Relaxed structures: HgS

In HgS, one Hg atom in 12 was replaced by Ga, Sb or Au. All runs used one cell of 24 atoms, in which the atoms and the lattice relaxed.

HgS (P3221), relaxed in r2SCAN+D3(BJ) (VASP):
{"group": "P3_221", "cell": {"a": 4.185, "c": 9.562}, "sites": [["Hg", "3a", 0, 0.2737, "1/3"], ["S", "3b", 0, 0.5108, "5/6"]]}

Ga substituting for Hg in HgS (P3221), 1 in 12, relaxed in r2SCAN+D3(BJ) (VASP):
24
Lattice="8.3741 0 0 -4.187 6.9807 -0.0285 0 -0.031 9.5802" pbc="T T T"
Hg -0.51 5.936 0.043
Hg 1.548 2.517 0.103
S 4.009 3.469 1.405
S 2.133 -0.005 1.597
S 6.348 -0.005 1.597
S -0.178 3.501 1.76
Hg 3.677 1.034 3.122
Hg -2.639 4.453 3.062
Hg 1.444 4.462 3.201
Hg 7.802 0.883 3.279
S 5.289 1.803 4.718
S 3.08 5.192 4.761
S 0.938 1.584 4.99
S -1.188 5.504 5.011
Hg 3.246 3.317 6.238
Ga 1.731 -0.021 6.387
Hg 5.464 -0.021 6.387
Hg -0.941 3.622 6.507
S 2.999 1.435 7.734
S 5.125 5.356 7.755
S 7.267 1.747 7.984
S 1.102 5.136 8.027
Hg 5.631 2.477 9.544
Hg 3.614 6.056 9.466

Ga substituting for Hg in HgS (P3221), 1 in 12, relaxed in rev-vdW-DF2 (VASP):
24
Lattice="8.3546 0 0 -4.1773 6.9808 -0.0346 0 -0.0393 9.5859" pbc="T T T"
Hg -0.562 5.893 0.027
Hg 1.462 2.454 0.055
S 3.959 3.476 1.397
S 2.049 -0.007 1.598
S 6.269 -0.007 1.598
S -0.219 3.492 1.764
Hg 3.615 1.075 3.134
Hg 5.639 4.514 3.106
Hg 1.439 4.513 3.174
Hg 7.748 0.953 3.279
S 5.292 1.867 4.712
S 3.103 5.251 4.755
S 0.987 1.626 4.989
S -1.121 5.517 4.981
Hg 3.334 3.349 6.268
Ga 1.755 -0.026 6.391
Hg 5.484 -0.026 6.391
Hg -0.843 3.579 6.478
S 3.056 1.411 7.766
S -3.19 5.302 7.758
S 7.28 1.677 7.992
S 1.114 5.061 8.034
Hg 3.571 5.976 9.467
Hg 5.617 2.415 9.572

Sb substituting for Hg in HgS (P3221), 1 in 12, relaxed in r2SCAN+D3(BJ) (VASP):
24
Lattice="8.3399 0 0 -4.1699 6.9194 -0.227 0 -0.2908 9.7374" pbc="T T T"
Hg 3.589 5.837 -0.19
Hg -0.549 5.875 -0.191
Hg 1.527 2.429 0.02
S 4.071 3.287 1.47
S -0.099 3.536 1.548
S 2.1 -0.048 1.623
S 6.291 -0.048 1.623
Hg -2.642 4.394 2.999
Hg 1.519 4.408 3.1
Hg 3.621 0.947 3.209
Hg -0.581 0.985 3.209
S 1.044 1.858 4.729
S 3.105 5.157 4.742
S 5.221 1.654 4.861
S -1.316 5.281 4.957
Hg 3.49 3.253 6.326
Hg -0.68 3.279 6.43
Sb 1.175 -0.194 6.492
Hg 5.409 -0.194 6.492
S 2.854 1.25 7.799
S 1.051 4.878 7.895
S 7.275 1.375 8.014
S 5.214 4.673 8.028
Hg 5.689 2.124 9.656

Sb substituting for Hg in HgS (P3221), 1 in 12, relaxed in rev-vdW-DF2 (VASP):
24
Lattice="8.3247 0 0 -4.1623 6.9591 -0.203 0 -0.2587 9.7391" pbc="T T T"
Hg 3.565 5.837 -0.169
Hg -0.57 5.879 -0.166
Hg 5.658 2.389 -0.066
Hg 1.481 2.401 0.029
S 4.008 3.31 1.473
S 2.041 -0.043 1.623
S 6.235 -0.043 1.623
S -0.154 3.563 1.57
Hg -2.682 4.472 3.014
Hg 1.495 4.484 3.11
Hg -0.597 1.036 3.212
Hg 3.593 0.994 3.209
S 1.081 1.912 4.732
S 3.134 5.238 4.75
S 5.246 1.719 4.852
S -1.254 5.353 4.955
Hg 3.501 3.299 6.343
Hg -0.662 3.316 6.439
Sb 1.201 -0.172 6.493
Hg 5.423 -0.172 6.493
S 2.908 1.261 7.827
S 1.084 4.896 7.931
S 7.296 1.376 8.033
S 5.243 4.702 8.05

Au substituting for Hg in HgS (P3221), 1 in 12, relaxed in r2SCAN+D3(BJ) (VASP):
24
Lattice="8.3114 0 0 -4.1557 7.0887 -0.087 0 -0.1148 9.5353" pbc="T T T"
S 4.151 3.494 1.517
S 2.087 -0.019 1.589
S 6.287 -0.019 1.589
S -0.005 3.557 1.575
Hg 5.6 4.516 3.125
Hg -0.542 0.952 3.202
Hg 3.567 0.976 3.182
Hg 1.503 4.514 3.166
S 3.126 5.29 4.741
S 1.048 1.695 4.823
S 5.178 1.725 4.78
S -1.182 5.312 4.791
Hg -0.847 3.439 6.278
Hg 3.309 3.497 6.349
Au 1.253 -0.077 6.357
Hg 5.348 -0.077 6.357
S 2.973 1.623 7.836
S -3.108 5.241 7.804
S 1.022 5.21 7.847
S 7.282 1.645 7.886
Hg -0.589 5.96 9.444
Hg 3.614 5.984 9.424
Hg 1.445 2.42 9.502
Hg 5.658 2.422 9.461

Au substituting for Hg in HgS (P3221), 1 in 12, relaxed in rev-vdW-DF2 (VASP):
24
Lattice="8.2958 0 0 -4.1479 7.1075 -0.0763 0 -0.1006 9.5462" pbc="T T T"
Hg 1.43 2.501 -0.022
S 4.101 3.507 1.522
S 2.036 -0.017 1.591
S 6.22 -0.017 1.591
S -0.047 3.567 1.584
Hg 5.578 4.573 3.128
Hg -0.569 1.009 3.199
Hg 3.535 1.027 3.186
Hg 1.473 4.584 3.181
S 1.071 1.731 4.829
S 5.196 1.774 4.785
S -1.144 5.369 4.8
S 3.155 5.354 4.758
Hg -0.796 3.464 6.294
Au 1.237 -0.067 6.364
Hg 5.378 -0.067 6.364
Hg 3.352 3.51 6.358
S -3.077 5.242 7.823
S -0.993 1.619 7.894
S 3.004 1.604 7.851
S 1.048 5.199 7.867
Hg 5.621 2.39 9.471
Hg -0.613 5.946 9.466
Hg 3.579 5.965 9.453
